MoCoAl2 (P4/mmm)

This crystal was built from RuCoAl2 (P4/mmm; itself made from RuAl by substitution) by replacing Ru by Mo.

PBE: plane-wave DFT (VASP), gave the structure
MACE-MPA-0: machine-learned potential, relaxed for itself
r2SCAN: meta-GGA DFT (GPAW), at the PBE geometry

Computing times, on virtual CPUs of a shared server
Method | k-points | One run
PBE (VASP) | 13×13×7 | not given
r2SCAN (GPAW) | 13×13×7 | 2.9 min on 2 CPUs
MACE-MPA-0 | n/a | under 1 s on 1 CPU
One run is the wall time to compute the 4-atom cell from scratch, at fixed geometry with those k-points, plus any analysis of its bands, orbitals and charges, which differs between methods.

The cell's proportions changed by 28% as it relaxed. The density of states is a broadened average over interpolated bands, and can be 20% or more from the value at the Fermi level itself. The properties listed below are for a state with no moment on Co. The Fermi velocity is from interpolated bands, which at times puts it 10 to 20% too low.

Formation energy (eV/atom): PBE gives −0.334, MACE-MPA-0 gives −0.340
Volume per atom (Å³): PBE gives 13.46, MACE-MPA-0 gives 13.29
Bulk modulus (GPa): MACE-MPA-0 gives 172
Density of states at E_F (states/eV per atom): PBE gives 0.64, r2SCAN gives 0.56
Highest phonon at Γ (cm⁻¹): PBE gives 361, MACE-MPA-0 gives 311
Mean Fermi velocity (10⁵ m/s): PBE gives 3.8, r2SCAN gives 4.3

It has no band gap in PBE, and the states at the Fermi level are mainly Mo d and Co d.

At 0 K, PBE finds no imaginary vibration at the zone centre, though MACE-MPA-0 finds it unstable, with imaginary vibration in a supercell of 16 atoms (down to 78i cm⁻¹).

The crystal is tetragonal (P4/mmm). Its primitive cell in JSON:
{"lattice_angstrom": [[2.7702, 0.0, 0.0], [0.0, 2.7702, 0.0], [0.0, 0.0, 7.0159]], "species": ["Al", "Al", "Co", "Mo"], "fractional": [[0.0, 0.0, 0.7902], [0.0, 0.0, 0.2098], [0.5, 0.5, 0.0], [0.5, 0.5, 0.5]]}